Crystal record: Sn7SSe3Te3 (Cm)

This crystal was derived from Pb7SSe3Te3 (Cm; itself made from PbSe by substitution) by replacing Pb by Sn.

VASP relaxed the cell in r2SCAN, with PBE PAW potentials (S, Se, Sn_d, Te), a 500 eV cutoff, Gaussian smearing of 0.1 eV. That geometry also served for mBJ (VASP). A copy was also relaxed with PBEsol (VASP).

Computing times, on virtual CPUs of a shared Intel Xeon server
Method | k-points | One run
r2SCAN (VASP) | 6×6×3 | not given
r2SCAN (GPAW) | 6×6×3 | 37 min on 8 CPUs
PBEsol (VASP) | 6×6×3 | not given
mBJ (VASP) | 6×6×3 | not given
One run is the wall time to compute the 14-atom cell from scratch, at fixed geometry with those k-points, plus any analysis of its bands, orbitals and charges, which differs between methods.

Spin-orbit coupling is left out of the properties listed below, though the crystal holds Te. The formation energy's elemental references include the S8 molecule.

data_Sn7SSe3Te3
_symmetry_space_group_name_H-M 'Cm'
_symmetry_Int_Tables_number 8
_cell_length_a 14.084
_cell_length_b 6.192
_cell_length_c 9.7
_cell_angle_alpha 90
_cell_angle_beta 99.84
_cell_angle_gamma 90
loop_
_atom_site_label
_atom_site_fract_x
_atom_site_fract_y
_atom_site_fract_z
S1 0.0913 0 0.7124
Se1 0.5081 0 0.9922
Se2 0.7944 0 0.8538
Se3 0.2158 0 0.1321
Te1 0.65 0 0.4261
Te2 0.9333 0 0.2787
Te3 0.3677 0 0.5668
Sn1 0.9928 0 0.9958
Sn2 0.4115 0 0.271
Sn3 0.8526 0 0.5874
Sn4 0.2704 0 0.8622
Sn5 0.7025 0 0.1352
Sn6 0.1371 0 0.4554
Sn7 0.5726 0 0.7311

Property | r2SCAN | mBJ | PBEsol
Band gap (eV) | 0.07 | 0.20 | n/a
Formation energy (eV/atom) | −0.325 | n/a | −0.357
Volume per atom (Å³) | 29.77 | n/a | 28.02

The r2SCAN gap is so narrow that the bands may be crossed or inverted. GLLB-SC in the program GPAW has no result, as it needs a gap in the underlying bands, and they have none.

At 0 K, the machine-learned potential PET-OMat-S finds it unstable, with imaginary vibration at the zone centre (down to 84i cm⁻¹).